Computed properties of ZrNb6C2N5 (Imm2)

ZrNb6C2N5 was modelled from HfNb6C2N5 (Imm2; itself made from NbN by substitution) by replacing Hf by Zr.

The geometry is from r2SCAN (our DFT code, 500 eV cutoff) under symmetry constraints. Values from the hybrid HSE06 (our DFT code) and PBEsol (our DFT code) follow a separate relaxation.

Computing times, on virtual CPUs of a shared Intel Xeon server
Method | k-points | One run
r2SCAN (our DFT code) | 10×10×10 | 3.4 min on 8 CPUs
PBEsol (our DFT code) | 10×10×10 | 3.6 min on 4 CPUs
r2SCAN+SOC (our DFT code) | 10×10×10 | 8.5 min on 6 CPUs
TM (VASP) | 10×10×10 | not given
HSE06 (our DFT code) | 10×10×10 | 2.6 min on 16 CPUs
One run is the wall time to compute the 14-atom cell from scratch, at fixed geometry with those k-points, plus any analysis of its bands, orbitals and charges, which differs between methods.

A machine-learned potential finds that this structure, once disturbed, distorts and gains at least 21 meV per atom. The formation energy's elemental references include diamond-cubic C. HSE06 tends to make a metal's bands too wide and its moments too large, so a GGA is often nearer to measurement. The density of states is a broadened average over interpolated bands, and can be 20% or more from the value at the Fermi level itself.

data_ZrNb6C2N5
_symmetry_space_group_name_H-M 'Imm2'
_symmetry_Int_Tables_number 44
_cell_length_a 3.161
_cell_length_b 4.437
_cell_length_c 22.196
_cell_angle_alpha 90
_cell_angle_beta 90
_cell_angle_gamma 90
loop_
_atom_site_label
_atom_site_fract_x
_atom_site_fract_y
_atom_site_fract_z
C1 0 0 0.7124
C2 0 0 0.1405
N1 0 0 0.9984
N2 0 0 0.858
N3 0 0 0.5695
N4 0 0 0.4321
N5 0 0 0.2887
Nb1 0.5 0 0.3642
Nb2 0.5 0 0.2085
Nb3 0.5 0 0.0717
Nb4 0 0.5 0.4264
Nb5 0 0.5 0.1442
Nb6 0.5 0 0.4999
Zr1 0 0.5 0.2855

Formation energy (eV/atom): r2SCAN gives −1.108, HSE06 gives −1.049, PBEsol gives −1.113
Volume per atom (Å³): r2SCAN gives 11.12, HSE06 gives 10.90, PBEsol gives 10.87
Density of states within 0.4 eV of E_F (states/eV per atom): r2SCAN gives 0.41, HSE06 gives 0.33, PBEsol gives 0.42

It has no band gap in r2SCAN, and the states at the Fermi level are mainly Nb d. It has none in HSE06 either.

At 0 K, the machine-learned potential SevenNet-0 finds it unstable, with imaginary vibration at the zone centre (down to 165i cm⁻¹).